Relaxed structures: Sr3Fe2O5

Hydrostatic pressure was applied to Sr3Fe2O5. The atoms and the lattice relaxed at each pressure.

Sr3Fe2O5 (Immm), spin-polarized, relaxed in r2SCAN:
{"group": "Immm", "cell": {"a": 3.537, "b": 3.931, "c": 20.659}, "sites": [["Fe", "4i", 0, 0, 0.4037], ["O", "2c", 0, 0, 0.5], ["O", "4i", 0, 0, 0.3082], ["O", "4j", 0, 0.5, 0.4048], ["Sr", "2a", 0, 0, 0], ["Sr", "4i", 0, 0, 0.1863]]}

Sr3Fe2O5 (Immm), spin-polarized, relaxed in HSE06:
{"group": "Immm", "cell": {"a": 3.515, "b": 3.969, "c": 20.896}, "sites": [["Fe", "4i", 0, 0, 0.4033], ["O", "2c", 0, 0, 0.5], ["O", "4i", 0, 0, 0.3074], ["O", "4j", 0, 0.5, 0.4041], ["Sr", "2a", 0, 0, 0], ["Sr", "4i", 0, 0, 0.1878]]}

Sr3Fe2O5 (Immm), at 2 GPa, spin-polarized, relaxed in r2SCAN:
{"group": "Immm", "cell": {"a": 3.512, "b": 3.899, "c": 20.494}, "sites": [["Fe", "4i", 0, 0, 0.4038], ["O", "2c", 0, 0, 0.5], ["O", "4i", 0, 0, 0.3083], ["O", "4j", 0, 0.5, 0.4051], ["Sr", "2a", 0, 0, 0], ["Sr", "4i", 0, 0, 0.1862]]}

Sr3Fe2O5 (Immm), at 2 GPa, spin-polarized, relaxed in PBEsol (doubtful):
{"group": "Immm", "cell": {"a": 3.513, "b": 3.766, "c": 19.935}, "sites": [["Fe", "4i", 0, 0, 0.4058], ["O", "2c", 0, 0, 0.5], ["O", "4i", 0, 0, 0.3101], ["O", "4j", 0, 0.5, 0.4054], ["Sr", "2a", 0, 0, 0], ["Sr", "4i", 0, 0, 0.1852]]}

Sr3Fe2O5 (Immm), at 2 GPa, spin-polarized, relaxed in HSE06:
{"group": "Immm", "cell": {"a": 3.477, "b": 3.948, "c": 20.831}, "sites": [["Fe", "4i", 0, 0, 0.4031], ["O", "2c", 0, 0, 0.5], ["O", "4i", 0, 0, 0.3072], ["O", "4j", 0, 0.5, 0.4041], ["Sr", "2a", 0, 0, 0], ["Sr", "4i", 0, 0, 0.1879]]}

Sr3Fe2O5 (Immm), at 4 GPa, spin-polarized, relaxed in r2SCAN:
{"group": "Immm", "cell": {"a": 3.478, "b": 3.885, "c": 20.417}, "sites": [["Fe", "4i", 0, 0, 0.4038], ["O", "2c", 0, 0, 0.5], ["O", "4i", 0, 0, 0.3081], ["O", "4j", 0, 0.5, 0.4051], ["Sr", "2a", 0, 0, 0], ["Sr", "4i", 0, 0, 0.1863]]}

Sr3Fe2O5 (Immm), at 4 GPa, spin-polarized, relaxed in PBEsol (doubtful):
{"group": "Immm", "cell": {"a": 3.484, "b": 3.751, "c": 19.869}, "sites": [["Fe", "4i", 0, 0, 0.4057], ["O", "2c", 0, 0, 0.5], ["O", "4i", 0, 0, 0.3099], ["O", "4j", 0, 0.5, 0.4054], ["Sr", "2a", 0, 0, 0], ["Sr", "4i", 0, 0, 0.1854]]}

Sr3Fe2O5 (Immm), at 4 GPa, spin-polarized, relaxed in HSE06:
{"group": "Immm", "cell": {"a": 3.443, "b": 3.933, "c": 20.743}, "sites": [["Fe", "4i", 0, 0, 0.4031], ["O", "2c", 0, 0, 0.5], ["O", "4i", 0, 0, 0.3071], ["O", "4j", 0, 0.5, 0.4041], ["Sr", "2a", 0, 0, 0], ["Sr", "4i", 0, 0, 0.1879]]}

Sr3Fe2O5 (Immm), at 6 GPa, spin-polarized, relaxed in r2SCAN:
{"group": "Immm", "cell": {"a": 3.448, "b": 3.872, "c": 20.339}, "sites": [["Fe", "4i", 0, 0, 0.4037], ["O", "2c", 0, 0, 0.5], ["O", "4i", 0, 0, 0.3079], ["O", "4j", 0, 0.5, 0.4051], ["Sr", "2a", 0, 0, 0], ["Sr", "4i", 0, 0, 0.1864]]}

Sr3Fe2O5 (Immm), at 6 GPa, spin-polarized, relaxed in PBEsol (doubtful):
{"group": "Immm", "cell": {"a": 3.455, "b": 3.741, "c": 19.802}, "sites": [["Fe", "4i", 0, 0, 0.4056], ["O", "2c", 0, 0, 0.5], ["O", "4i", 0, 0, 0.3097], ["O", "4j", 0, 0.5, 0.4053], ["Sr", "2a", 0, 0, 0], ["Sr", "4i", 0, 0, 0.1855]]}

Sr3Fe2O5 (Immm), at 6 GPa, spin-polarized, relaxed in HSE06:
{"group": "Immm", "cell": {"a": 3.413, "b": 3.921, "c": 20.654}, "sites": [["Fe", "4i", 0, 0, 0.4031], ["O", "2c", 0, 0, 0.5], ["O", "4i", 0, 0, 0.3069], ["O", "4j", 0, 0.5, 0.4041], ["Sr", "2a", 0, 0, 0], ["Sr", "4i", 0, 0, 0.188]]}
